Relaxed structures: Ru7Pt

In Ru7Pt, every Ru atom was replaced by Co, Rh or Ir. Each began in the structure of Ru7Pt, and the atoms and the lattice relaxed within its symmetry.

Ru7Pt (Fmm2), relaxed in PBEsol (VASP):
{"group": "Fmm2", "cell": {"a": 5.399, "b": 8.553, "c": 9.357}, "sites": [["Pt", "4a", 0, 0, 0.7927], ["Ru", "4a", 0, 0, 0.2911], ["Ru", "8b", 0.25, 0.25, 0.2069], ["Ru", "8c", 0, 0.2467, 0.459], ["Ru", "8d", 0.2487, 0, 0.0422]]}

Co7Pt (Fmm2), held on the lattice of Ru7Pt, spin-polarized, relaxed in PBEsol (VASP):
{"group": "Fmm2", "cell": {"a": 5.399, "b": 8.553, "c": 9.357}, "sites": [["Co", "4a", 0, 0, 0.2906], ["Co", "8b", 0.25, 0.25, 0.2041], ["Co", "8c", 0, 0.2475, 0.4621], ["Co", "8d", 0.2488, 0, 0.0423], ["Pt", "4a", 0, 0, 0.7924]]}
